Computed properties of HfNb2TiO8 (Pm)

The starting structure is that of TiO2 (P4_2/mnm), with 1/2 of the Ti replaced by Nb and 1/4 of the Ti replaced by Hf in one ordered arrangement.

Structure relaxed by r2SCAN in the program VASP. Relaxed separately: the machine-learned potential SevenNet-0.

Computing times, on virtual CPUs of a shared Intel Xeon server
Method | k-points | One run
r2SCAN (VASP) | 7×11×4 | not given
r2SCAN (GPAW) | 7×11×4 | 6.8 min on 8 CPUs
TPSS (VASP) | 7×11×4 | not given
SevenNet-0 | n/a | under 1 s on 1 CPU
One run is the wall time to compute the 12-atom cell from scratch, at fixed geometry with those k-points, plus any analysis of its bands, orbitals and charges, which differs between methods.

A machine-learned potential finds that this structure, once disturbed, distorts and gains at least 10 meV per atom. The density of states is a broadened average over interpolated bands, and can be 20% or more from the value at the Fermi level itself. The k-mesh alone can make changes of about 3% in the density of states, so its trend here is hardly resolved.

The crystal is monoclinic (Pm). Its primitive cell in POSCAR format:
HfNb2TiO8
1.0
-4.7991 0 -0.0018
0 -3.0382 0
0.0028 0 9.5866
O Ti Nb Hf
8 1 2 1
Direct
0.7151 0.5 0.3528
0.7967 0 0.0999
0.2147 0 0.3988
0.3012 0.5 0.1494
0.6779 0.5 0.8442
0.7897 0 0.6065
0.1932 0 0.8939
0.3045 0.5 0.6515
0.5014 0 0.7497
0.5027 0 0.2519
0.0062 0.5 0.5092
0.9968 0.5 0.9923

At 0 K, SevenNet-0 finds it unstable, with imaginary vibration in a supercell of 48 atoms (down to 101i cm⁻¹).

Property | Method and value
Formation energy (eV/atom) | r2SCAN gives −3.188, SevenNet-0 gives −2.860
Volume per atom (Å³) | r2SCAN gives 11.65, SevenNet-0 gives 12.05
Bulk modulus (GPa) | SevenNet-0 gives 199
Density of states within 0.4 eV of E_F (states/eV per atom) | r2SCAN gives 0.44

It has no band gap in r2SCAN, and the states at the Fermi level are mainly Nb d and Ti d.